Relaxed structures: BPO4

In BPO4, every O atom was replaced by S or Se. Each began in the structure of BPO4, and the atoms and the lattice relaxed within its symmetry.

BPO4 (I-4), relaxed in LDA (GPAW):
{"group": "I-4", "cell": {"a": 4.306, "c": 6.635}, "sites": [["B", "2d", 0, 0.5, 0.75], ["O", "8g", 0.1452, 0.7393, 0.8726], ["P", "2a", 0, 0, 0]]}

BPO4 (I-4), relaxed in PBE (CP2K):
{"group": "I-4", "cell": {"a": 4.408, "c": 6.709}, "sites": [["B", "2d", 0, 0.5, 0.75], ["O", "8g", 0.1384, 0.7409, 0.8733], ["P", "2a", 0, 0, 0]]}

BPSe4 (I-4), relaxed in LDA (GPAW):
{"group": "I-4", "cell": {"a": 5.517, "c": 8.446}, "sites": [["B", "2d", 0, 0.5, 0.75], ["P", "2a", 0, 0, 0], ["Se", "8g", 0.2253, 0.7316, 0.8669]]}

BPSe4 (I-4), relaxed in PBE (CP2K):
{"group": "I-4", "cell": {"a": 5.756, "c": 8.722}, "sites": [["B", "2d", 0, 0.5, 0.75], ["P", "2a", 0, 0, 0], ["Se", "8g", 0.2121, 0.7329, 0.8662]]}
